YAlP2 (P3m1)

YAlP2 was built from GaAlN2 (P3m1; itself made from AlN by substitution) by replacing N by P, then replacing Ga by In, then replacing In by Y.

Method
We optimised the atoms and lattice with plane-wave PBE in VASP, keeping the symmetry. We then ran the hybrid HSE03 (our DFT code) on the result. For comparison we relaxed it with the machine-learned potential PET-OMat-S.

Computing times, on virtual CPUs of a shared Intel Xeon (Granite Rapids) server
Method | k-points | One run
PBE (VASP) | 8×8×4 | not given
HSE03 (our DFT code) | 5×5×3 | 2.3 min on 1 CPU
PET-OMat-S | n/a | under 1 s on 1 CPU
One run is the wall time to compute the 4-atom cell from scratch, at fixed geometry with those k-points, plus any analysis of its bands, orbitals and charges, which differs between methods.

The HSE03 k-mesh misses a band edge, which was reached by a step of 0.20 eV along the PBE bands. The formation energy's elemental references include orthorhombic P.

Structure
The crystal is trigonal (P3m1). Its primitive cell in JSON:
{"lattice_angstrom": [[4.1387, 0.0, 0.0], [-2.0694, 3.5842, 0.0], [0.0, 0.0, 6.9716]], "species": ["P", "P", "Al", "Y"], "fractional": [[0.0, 0.0, 0.8455], [0.6667, 0.3333, 0.4043], [0.0, 0.0, 0.5055], [0.6667, 0.3333, 0.0047]]}

Properties
Property | Method and value
Band gap (eV) | PBE gives 1.35, HSE03 gives 1.94
Formation energy (eV/atom) | PBE gives −0.736, PET-OMat-S gives −0.738
Volume per atom (Å³) | PBE gives 25.85, PET-OMat-S gives 25.82
Mean static permittivity | PBE gives 12.3
Bulk modulus (GPa) | PBE gives 60
Harmonic-mean hole mass (m_e) | PBE gives 1.31

In PBE the gap is indirect; the valence edge is mainly P p; the conduction edge is mainly P s and Al s.

Stability
At 0 K, PBE finds no imaginary vibration at the zone centre, though PET-OMat-S finds it unstable against strain.